Relaxed structures: FeIr7

In FeIr7, every Ir atom was replaced by Cu, Ru or Au. Each began in the structure of FeIr7, and the atoms and the lattice relaxed within its symmetry.

FeAu7 (Fm-3m), spin-polarized, relaxed in PBEsol (GPAW):
{"group": "Fm-3m", "cell": {"a": 8.136}, "sites": [["Au", "4b", 0, 0, 0.5], ["Au", "24d", 0, 0.25, 0.25], ["Fe", "4a", 0, 0, 0]]}

FeCu7 (Fm-3m), held on the lattice of FeIr7, spin-polarized, relaxed in PBEsol (GPAW):
{"group": "Fm-3m", "cell": {"a": 7.612}, "sites": [["Cu", "4b", 0, 0, 0.5], ["Cu", "24d", 0, 0.25, 0.25], ["Fe", "4a", 0, 0, 0]]}

FeCu7 (Fm-3m), held on the lattice of FeIr7, spin-polarized, relaxed in r2SCAN (VASP):
{"group": "Fm-3m", "cell": {"a": 7.678}, "sites": [["Cu", "4b", 0, 0, 0.5], ["Cu", "24d", 0, 0.25, 0.25], ["Fe", "4a", 0, 0, 0]]}
